Relaxed structures: WGeSi

One point defect at a time was put into WGeSi: Si vacancy (next to 4 Ge, 1 Si and 5 W); W vacancy (site 4 of 4). The perfect cell has 24 atoms. Its lattice was held, and the atoms relaxed.

A neutral Si vacancy (next to 4 Ge, 1 Si and 5 W) in WGeSi (Pm), 24-atom cell, relaxed in PBE (VASP):
23
Lattice="-4.6571 4.6517 -0.0226 4.6571 4.6517 0.0226 4.6825 0 -8.0405" pbc="T T T"
W 9.292 4.652 -8.013
W 4.65 4.652 -7.939
Ge 5.86 2.32 -7.378
Ge 5.86 6.983 -7.378
Si 2.352 4.652 -6.677
Si 7.025 4.652 -6.681
W 3.514 2.33 -6.068
W 3.514 6.974 -6.068
Si 4.649 4.652 -5.351
Si -0.056 4.652 -5.334
Ge 1.17 2.389 -4.651
Ge 1.17 6.915 -4.651
W 2.421 4.652 -4.093
W 6.927 4.652 -4.08
Ge 3.535 2.183 -3.291
Ge 3.535 7.12 -3.291
Si 4.661 4.652 -2.661
W 1.174 2.25 -1.967
W 1.174 7.054 -1.967
Ge -2.226 4.652 -1.427
Ge 2.165 4.652 -1.443
Si -1.118 2.338 -0.686
Si -1.118 6.965 -0.686

A neutral W vacancy (site 4 of 4) in WGeSi (Pm), 24-atom cell, relaxed in PBE (VASP):
23
Lattice="-4.6571 4.6517 -0.0226 4.6571 4.6517 0.0226 4.6825 0 -8.0405" pbc="T T T"
W 9.308 4.648 -8.013
W 4.65 4.655 -8.036
Ge 5.848 6.978 -7.526
Ge 5.873 2.326 -7.386
Si 2.36 4.668 -6.662
Si 7.017 4.635 -6.639
W 3.507 2.326 -6.057
W 3.505 6.978 -6.059
Si -0.014 4.632 -5.405
Si 4.643 4.671 -5.382
Ge 1.168 2.326 -4.707
Ge 1.192 6.978 -4.636
W 2.354 0.007 -4.046
W 2.354 4.645 -4.046
Ge 3.529 2.326 -3.258
Ge 3.416 6.978 -3.251
Si 0.078 4.648 -2.69
Si 4.735 4.655 -2.668
W 1.147 2.326 -2.013
Ge -2.373 4.552 -1.38
Ge 2.284 4.751 -1.357
Si -1.123 6.978 -0.65
Si -1.072 2.326 -0.636
